Relaxed structures: MoO3

In MoO3, one Mo atom in 8 was replaced by Mg, Fe or Au. All runs used one cell of 32 atoms, in which the atoms and the lattice relaxed.

Mg substituting for Mo in MoO3 (P21/m), 1 in 8, spin-polarized, relaxed in r2SCAN+rVV10:
32
Lattice="0 -7.3141 0 2.3545 -3.657 7.2504 -8.0523 3.657 -0.0301" pbc="T T T"
O 0.113 -6.49 0.755
O 0.113 -2.653 0.755
O -4.06 -2.676 0.867
O -4.06 0.847 0.867
Mg -0.236 -4.571 1.019
O -5.828 -4.571 1.092
O -2.145 -4.571 1.227
O -1.78 -0.914 1.223
Mo -3.49 -0.914 1.343
Mo -7.613 2.743 1.318
Mo -3.873 -4.571 1.481
O 0.903 -4.571 2.791
O 0.272 -8.228 3.015
O -3.839 -0.914 2.983
O -3.956 -4.571 3.141
O 0.299 -4.571 3.835
O -1.726 -6.331 4.068
O -5.762 -2.8 4.07
O -1.726 -2.812 4.068
O -5.762 0.972 4.07
Mo -5.984 -6.401 5.731
Mo -1.95 -6.4 5.729
Mo -5.984 -2.742 5.731
Mo -1.95 -2.743 5.729
O -3.667 -6.366 5.889
O -3.667 -2.777 5.889
O 0.336 -6.388 5.957
O 0.336 -2.755 5.957
O -5.596 -0.914 6.118
O -1.629 -8.228 6.229
O -5.658 -4.571 6.25
O -1.596 -4.571 6.328

Mg substituting for Mo in MoO3 (P21/m), 1 in 8, spin-polarized, relaxed in rVV10:
32
Lattice="0 -7.3742 0 2.3734 -3.6871 7.3532 -8.1285 3.6871 -0.0267" pbc="T T T"
O 0.106 -6.55 0.778
O 0.106 -2.668 0.778
O -4.119 -2.685 0.918
O -4.119 0.841 0.918
Mg -0.256 -4.609 1.023
O -5.89 -4.609 1.15
O -2.177 -4.609 1.254
O -1.808 -0.922 1.262
Mo -3.537 -0.922 1.422
Mo 0.427 -0.922 1.403
Mo -3.926 -4.609 1.533
O -7.19 -0.922 2.772
O 0.26 -8.296 3.092
O -3.853 -0.922 3.091
O -3.986 -4.609 3.217
O 0.28 -4.609 3.84
O -1.747 -6.39 4.11
O -5.815 -2.844 4.101
O -1.747 -2.828 4.11
O -5.815 1 4.101
Mo -6.028 -6.453 5.784
Mo -1.96 -6.449 5.795
Mo -6.028 -2.765 5.784
Mo -1.96 -2.769 5.795
O -3.701 -6.412 5.968
O 0.347 -6.442 6.018
O -3.701 -2.805 5.968
O 0.347 -2.776 6.018
O -5.639 -0.922 6.163
O -1.646 -8.296 6.315
O -5.706 -4.609 6.341
O -1.597 -4.609 6.4

Fe substituting for Mo in MoO3 (P21/m), 1 in 8, spin-polarized, relaxed in r2SCAN+rVV10:
32
Lattice="0 -7.3541 0 2.3548 -3.6771 6.956 -7.9232 3.6771 -0.0723" pbc="T T T"
O -0.012 -6.51 0.853
O -4.002 -2.744 0.931
O -0.012 -2.682 0.853
O -4.002 0.905 0.931
O -5.83 -4.596 1.183
Fe -0.187 -4.596 1.183
O -1.885 -0.919 1.228
O -2.061 -4.596 1.268
O -5.913 -0.919 1.331
Mo 0.311 -0.919 1.438
Mo -3.824 -4.596 1.509
Mo -3.598 -0.919 1.452
O -6.647 -0.919 2.417
O 0.105 -8.273 3.096
O -3.784 -0.919 3.117
O -3.88 -4.596 3.169
O -5.739 -2.873 3.814
O -5.739 1.035 3.814
O -1.684 -6.255 3.857
O -1.684 -2.938 3.857
Mo -5.92 -6.441 5.472
Mo -1.938 -6.42 5.506
Mo -5.92 -2.751 5.472
Mo -1.938 -2.773 5.506
O -3.665 -6.417 5.649
O -3.665 -2.775 5.649
O 0.275 -6.402 5.755
O 0.275 -2.79 5.755
O -5.548 -0.919 5.864
O -1.632 -8.273 5.96
O -5.615 -4.596 6.036
O -1.66 -4.596 6.147

Fe substituting for Mo in MoO3 (P21/m), 1 in 8, spin-polarized, relaxed in rVV10:
32
Lattice="0 -7.4253 0 2.368 -3.7126 7.0858 -8.0199 3.7126 -0.056" pbc="T T T"
O -0.011 -6.574 0.866
O -0.011 -2.707 0.866
O -4.046 -2.769 0.973
O -4.046 0.913 0.973
O -5.903 -4.641 1.228
Fe -0.221 -4.641 1.213
O -2.094 -4.641 1.339
O -1.903 -0.928 1.257
O -5.963 -0.928 1.364
Mo -3.637 -0.928 1.504
Mo 0.308 -0.928 1.471
Mo -3.888 -4.641 1.566
O -6.735 -0.928 2.446
O 0.106 -8.353 3.153
O -3.952 -4.641 3.249
O -3.808 -0.928 3.192
O -1.724 -6.329 3.937
O -1.724 -2.953 3.937
O -5.83 -2.891 3.898
O -5.83 1.035 3.898
Mo -6.003 -6.503 5.581
Mo -1.971 -6.481 5.61
Mo -6.003 -2.779 5.581
Mo -1.971 -2.8 5.61
O -3.721 -6.476 5.761
O -3.721 -2.805 5.761
O 0.268 -6.465 5.859
O 0.268 -2.817 5.859
O -5.628 -0.928 5.973
O -1.666 -8.353 6.076
O -5.704 -4.641 6.162
O -1.684 -4.641 6.261

Au substituting for Mo in MoO3 (P21/m), 1 in 8, spin-polarized, relaxed in r2SCAN+rVV10:
32
Lattice="0 -7.4664 0 2.1605 -3.7332 6.8647 -7.6487 3.7332 0.0403" pbc="T T T"
O 0 -6.612 0.885
O -3.797 -2.841 0.939
O 0 -2.721 0.885
O -3.797 0.974 0.939
O -1.837 -4.666 1.201
Au 0.133 -4.666 1.2
O -5.581 -0.933 1.203
O -1.906 -0.933 1.241
O -5.687 -4.666 1.334
Mo -3.605 -4.666 1.486
Mo -3.704 -0.933 1.508
Mo 0.2 -0.933 1.539
O 0.165 -4.666 3.108
O 0.086 -8.4 3.202
O -3.682 -4.666 3.153
O -3.721 -0.933 3.179
O -1.741 -6.509 3.797
O -5.625 -2.852 3.774
O -1.741 -2.823 3.797
O -5.625 0.985 3.774
Mo -5.718 -6.566 5.438
Mo -5.718 -2.767 5.438
Mo -1.902 -6.528 5.46
Mo -1.902 -2.804 5.46
O -3.647 -6.527 5.683
O 0.207 -6.547 5.682
O -3.647 -2.806 5.683
O 0.207 -2.786 5.682
O -1.667 -8.4 5.937
O -1.635 -4.666 5.938
O -5.476 -0.933 5.896
O -5.443 -4.666 6.034
